Computed properties of Ta2Rh (I4/mcm)

This crystal was modelled from Zr2Rh (I4/mcm) by replacing Zr by Ta.

Structure relaxed by r2SCAN in the program VASP. Relaxed separately: PBEsol (VASP) and the machine-learned potential PET-OMAD-S.

Computing times, on virtual CPUs of a shared Intel Xeon server
Method | k-points | One run
r2SCAN (VASP) | 8×8×8 | 4.5 min on 1 CPU
PBEsol (VASP) | 8×8×8 | 73 s on 1 CPU
revTPSS (VASP) | 8×8×8 | 4 min on 1 CPU
PET-OMAD-S | n/a | under 1 s on 1 CPU
One run is the wall time to compute the 6-atom cell from scratch, at fixed geometry with those k-points, plus any analysis of its bands, orbitals and charges, which differs between methods.

The density of states is a broadened average over interpolated bands, and can be 20% or more from the value at the Fermi level itself.

Property | r2SCAN | PBEsol | PET-OMAD-S
Formation energy (eV/atom) | −0.324 | −0.299 | −0.303
Volume per atom (Å³) | 17.03 | 16.71 | 16.64
Bulk modulus (GPa) | n/a | n/a | 219
Density of states at E_F (states/eV per atom) | 0.71 | 0.70 | n/a
Highest phonon at Γ (cm⁻¹) | n/a | 335 | 308

It has no band gap in r2SCAN, and the states at the Fermi level are mainly Ta d.

At 0 K, PBEsol finds no imaginary vibration at the zone centre.

data_Ta2Rh
_symmetry_space_group_name_H-M 'I4/mcm'
_symmetry_Int_Tables_number 140
_cell_length_a 6.283
_cell_length_b 6.283
_cell_length_c 5.176
_cell_angle_alpha 90
_cell_angle_beta 90
_cell_angle_gamma 90
loop_
_atom_site_label
_atom_site_fract_x
_atom_site_fract_y
_atom_site_fract_z
Ta1 0.3431 0.1569 0
Rh1 0 0 0.25